Relaxed structures: BaSbAsO6

In BaSbAsO6, every Ba atom was replaced by Ca or Pb. Each began in the structure of BaSbAsO6, and the atoms and the lattice relaxed within its symmetry.

BaSbAsO6 (P312), relaxed in r2SCAN (VASP):
{"group": "P312", "cell": {"a": 5.12, "c": 5.824}, "sites": [["As", "1b", 0, 0, 0.5], ["Ba", "1c", "1/3", "2/3", 0], ["O", "6l", 0.3132, 0.0419, 0.3149], ["Sb", "1f", "2/3", "1/3", 0.5]]}

BaSbAsO6 (P312), relaxed in PBEsol (VASP):
{"group": "P312", "cell": {"a": 5.139, "c": 5.769}, "sites": [["As", "1b", 0, 0, 0.5], ["Ba", "1c", "1/3", "2/3", 0], ["O", "6l", 0.3134, 0.0415, 0.311], ["Sb", "1f", "2/3", "1/3", 0.5]]}

BaSbAsO6 (P312), relaxed in LDA (GPAW):
{"group": "P312", "cell": {"a": 5.087, "c": 5.728}, "sites": [["As", "1b", 0, 0, 0.5], ["Ba", "1c", "1/3", "2/3", 0], ["O", "6l", 0.3153, 0.0431, 0.3116], ["Sb", "1f", "2/3", "1/3", 0.5]]}

PbSbAsO6 (P312), relaxed in r2SCAN (VASP):
{"group": "P312", "cell": {"a": 5.114, "c": 5.456}, "sites": [["As", "1b", 0, 0, 0.5], ["O", "6l", 0.3131, 0.0377, 0.3044], ["Pb", "1c", "1/3", "2/3", 0], ["Sb", "1f", "2/3", "1/3", 0.5]]}

PbSbAsO6 (P312), relaxed in LDA (GPAW):
{"group": "P312", "cell": {"a": 5.085, "c": 5.33}, "sites": [["As", "1b", 0, 0, 0.5], ["O", "6l", 0.3153, 0.0386, 0.2998], ["Pb", "1c", "1/3", "2/3", 0], ["Sb", "1f", "2/3", "1/3", 0.5]]}

PbSbAsO6 (P312), held on the lattice of BaSbAsO6, relaxed in r2SCAN (VASP):
{"group": "P312", "cell": {"a": 5.12, "c": 5.824}, "sites": [["As", "1b", 0, 0, 0.5], ["O", "6l", 0.3133, 0.0358, 0.3151], ["Pb", "1c", "1/3", "2/3", 0], ["Sb", "1f", "2/3", "1/3", 0.5]]}

PbSbAsO6 (P312), held on the lattice of BaSbAsO6, relaxed in PBEsol (VASP):
{"group": "P312", "cell": {"a": 5.139, "c": 5.769}, "sites": [["As", "1b", 0, 0, 0.5], ["O", "6l", 0.3136, 0.0355, 0.3113], ["Pb", "1c", "1/3", "2/3", 0], ["Sb", "1f", "2/3", "1/3", 0.5]]}
